Relaxed structures: Sr2Pd4GeBi3

One point defect at a time was put into Sr2Pd4GeBi3: Sr vacancy; Bi vacancy (5-fold site); Pd-on-Bi antisite (5-fold site). The perfect cell has 30 atoms. Its lattice was held, and the atoms relaxed.

Sr2Pd4GeBi3 (P-4m2), relaxed in r2SCAN:
{"group": "P-4m2", "cell": {"a": 4.728, "c": 10.809}, "sites": [["Bi", "1d", 0, 0, 0.5], ["Bi", "2g", 0, 0.5, 0.1311], ["Ge", "1c", 0.5, 0.5, 0.5], ["Pd", "1a", 0, 0, 0], ["Pd", "1b", 0.5, 0.5, 0], ["Pd", "2g", 0, 0.5, 0.3827], ["Sr", "2g", 0, 0.5, 0.751]]}

Sr2Pd4GeBi3 (P-4m2), relaxed in PBEsol:
{"group": "P-4m2", "cell": {"a": 4.677, "c": 10.758}, "sites": [["Bi", "1d", 0, 0, 0.5], ["Bi", "2g", 0, 0.5, 0.1312], ["Ge", "1c", 0.5, 0.5, 0.5], ["Pd", "1a", 0, 0, 0], ["Pd", "1b", 0.5, 0.5, 0], ["Pd", "2g", 0, 0.5, 0.3812], ["Sr", "2g", 0, 0.5, 0.7517]]}

A neutral Sr vacancy in Sr2Pd4GeBi3 (P-4m2), 30-atom cell, relaxed in r2SCAN:
29
Lattice="4.7276 4.7276 0 -9.4551 4.7276 0 0 0 10.8087" pbc="T T T"
Pd -4.728 4.728 0.006
Pd -2.364 7.091 0.039
Bi -2.327 4.674 1.401
Bi 2.364 4.728 1.42
Bi -7.128 4.781 1.401
Sr -4.7 7.08 2.732
Sr -0.027 7.103 2.732
Pd -6.996 4.724 4.144
Pd -2.46 4.731 4.144
Pd 2.364 4.728 4.158
Bi 0.043 0.229 5.287
Bi -0.043 4.498 5.287
Ge -2.364 7.091 5.321
Ge -2.448 2.321 5.417
Ge -7.007 7.134 5.417
Bi -4.728 4.728 5.55
Pd -0.09 6.919 6.547
Pd -4.638 7.263 6.547
Pd 0 2.364 6.946
Sr -2.281 4.651 8.106
Sr 2.364 4.728 8.109
Sr -7.174 4.804 8.106
Bi -4.822 2.446 9.285
Bi -4.633 7.009 9.285
Bi 0 2.364 9.687
Pd -2.553 2.324 10.787
Pd 0.025 4.911 10.802
Pd -6.902 7.132 10.787
Pd -4.752 9.272 10.802

A neutral Sr vacancy in Sr2Pd4GeBi3 (P-4m2), 30-atom cell, relaxed in PBEsol:
29
Lattice="4.6773 4.6773 0 -9.3546 4.6773 0 0 0 10.7577" pbc="T T T"
Pd -4.677 4.677 0.012
Pd -2.339 7.016 0.05
Bi -2.301 4.617 1.411
Bi -7.054 4.737 1.411
Bi 2.339 4.677 1.376
Sr -4.647 7.006 2.717
Sr -0.03 7.026 2.717
Pd -6.92 4.68 4.12
Pd -2.435 4.674 4.12
Pd 2.339 4.677 4.092
Bi 0.032 0.261 5.261
Bi -0.032 4.417 5.261
Ge -2.339 7.016 5.281
Ge -2.431 2.287 5.382
Ge -6.923 7.068 5.382
Bi -4.677 4.677 5.549
Pd -0.093 6.822 6.508
Pd -4.585 7.21 6.508
Pd 0 2.339 6.983
Sr -2.232 4.574 8.074
Sr 2.339 4.677 8.103
Sr -7.123 4.781 8.074
Bi -4.808 2.455 9.199
Bi -4.547 6.9 9.199
Bi 0 2.339 9.715
Pd -2.582 2.325 10.726
Pd -0.004 4.914 10.745
Pd -6.773 7.03 10.726
Pd -4.673 9.118 10.745

A neutral Bi vacancy (5-fold site) in Sr2Pd4GeBi3 (P-4m2), 30-atom cell, relaxed in r2SCAN:
29
Lattice="4.7276 4.7276 0 -9.4551 4.7276 0 0 0 10.8087" pbc="T T T"
Pd -2.364 7.091 0.003
Bi 2.364 4.728 1.218
Bi -2.351 4.669 1.343
Bi -7.104 4.786 1.343
Sr 0 2.364 2.556
Sr -0.097 7.038 2.618
Sr -4.631 7.144 2.618
Pd 2.364 4.728 4.088
Pd -2.246 4.629 4.179
Pd -7.209 4.827 4.179
Ge -2.675 2.279 5.171
Ge -6.78 7.176 5.171
Ge -2.364 7.091 5.283
Bi -4.728 4.728 5.398
Bi -0.017 0.638 5.745
Bi 0.017 4.089 5.745
Pd -0.118 6.868 6.511
Pd -4.61 7.315 6.511
Sr -2.398 4.702 8.16
Sr 2.364 4.728 8.201
Sr -7.057 4.753 8.16
Pd 0 2.364 8.435
Bi 0.058 6.983 9.412
Bi -4.786 7.2 9.412
Pd 0.014 0.381 10.544
Pd -2.024 2.359 10.519
Pd 2.024 2.369 10.519
Pd -0.014 4.347 10.544
Pd -4.728 4.728 10.772

A neutral Bi vacancy (5-fold site) in Sr2Pd4GeBi3 (P-4m2), 30-atom cell, relaxed in PBEsol:
29
Lattice="4.6773 4.6773 0 -9.3546 4.6773 0 0 0 10.7577" pbc="T T T"
Pd -2.339 7.016 0.01
Bi 2.339 4.677 1.204
Bi -2.319 4.609 1.334
Bi -7.035 4.746 1.334
Sr 0 2.339 2.542
Sr -0.097 6.96 2.61
Sr -4.58 7.072 2.61
Pd -2.22 4.595 4.14
Pd 2.339 4.677 4.053
Pd -7.134 4.76 4.14
Ge -2.645 2.258 5.16
Ge -6.71 7.097 5.16
Ge -2.339 7.016 5.261
Bi -4.677 4.677 5.382
Bi -0.017 0.626 5.721
Bi 0.017 4.052 5.721
Pd -0.12 6.795 6.518
Pd -4.557 7.237 6.518
Sr -2.373 4.648 8.129
Sr -6.982 4.706 8.129
Sr 2.339 4.677 8.159
Pd 0 2.339 8.368
Bi 0.063 6.901 9.38
Bi -4.74 7.131 9.38
Pd -1.996 2.335 10.45
Pd 1.996 2.342 10.45
Pd 0.014 0.389 10.474
Pd -0.014 4.289 10.474
Pd -4.677 4.677 10.72

A neutral Pd-on-Bi antisite (5-fold site) in Sr2Pd4GeBi3 (P-4m2), 30-atom cell, relaxed in r2SCAN:
30
Lattice="4.7276 4.7276 0 -9.4551 4.7276 0 0 0 10.8087" pbc="T T T"
Pd -4.728 4.728 0.036
Pd -2.364 7.091 0.023
Bi 2.364 4.728 1.315
Bi -7.098 4.722 1.416
Bi -2.357 4.733 1.416
Sr -4.716 2.378 2.675
Sr 0 2.364 2.7
Sr -4.739 7.077 2.675
Pd 2.364 4.728 4.05
Pd -7.083 4.739 4.155
Pd -2.372 4.716 4.155
Ge -2.359 2.361 5.364
Ge 2.359 2.366 5.364
Bi 0.02 4.801 5.386
Bi -4.748 9.382 5.386
Bi -4.728 4.728 5.482
Ge -2.364 7.091 5.475
Pd 0 2.364 6.503
Pd -4.655 2.366 6.786
Pd -4.8 7.089 6.786
Sr -2.274 4.644 8.187
Sr 2.364 4.728 8.196
Sr -7.181 4.811 8.187
Pd 0 2.364 9.089
Bi 0.071 7.028 9.541
Bi -4.799 7.155 9.541
Pd 0.02 0.244 10.762
Pd 2.118 2.34 10.762
Pd -2.118 2.388 10.762
Pd -0.02 4.483 10.762

A neutral Pd-on-Bi antisite (5-fold site) in Sr2Pd4GeBi3 (P-4m2), 30-atom cell, relaxed in PBEsol:
30
Lattice="4.6773 4.6773 0 -9.3546 4.6773 0 0 0 10.7577" pbc="T T T"
Pd -4.677 4.677 0.038
Pd -2.339 7.016 0.024
Bi 2.339 4.677 1.307
Bi -7.027 4.675 1.412
Bi -2.328 4.68 1.412
Sr 0 2.339 2.689
Sr -4.666 2.357 2.658
Sr -4.689 6.998 2.658
Pd 2.339 4.677 4.009
Pd -7 4.675 4.121
Pd -2.355 4.68 4.121
Ge -2.337 2.339 5.329
Ge 2.337 2.338 5.329
Bi 0.019 4.755 5.353
Bi -4.696 9.277 5.353
Bi -4.677 4.677 5.471
Ge -2.339 7.016 5.463
Pd 0 2.339 6.472
Pd -4.607 2.336 6.782
Pd -4.748 7.019 6.782
Sr -2.244 4.59 8.159
Sr 2.339 4.677 8.159
Sr -7.111 4.765 8.159
Pd 0 2.339 9.024
Bi 0.082 6.943 9.511
Bi -4.759 7.089 9.511
Pd 0.02 0.263 10.703
Pd 2.073 2.315 10.705
Pd -2.073 2.362 10.705
Pd -0.02 4.414 10.703
